Relaxed structures: CaTi2Pb2

In CaTi2Pb2, every Ti atom was replaced by Zr, Hf or Ta. Each began in the structure of CaTi2Pb2, and the atoms and the lattice relaxed within its symmetry.

CaHf2Pb2 (P4/nmm), held on the lattice of CaTi2Pb2, relaxed in PBEsol (VASP):
{"group": "P4/nmm", "origin": 2, "cell": {"a": 4.438, "c": 12.777}, "sites": [["Ca", "2c", 0.25, 0.25, 0.2679], ["Hf", "2b", 0.25, 0.75, 0.5], ["Hf", "2c", 0.25, 0.25, 0.86], ["Pb", "2a", 0.25, 0.75, 0], ["Pb", "2c", 0.25, 0.25, 0.6489]]}
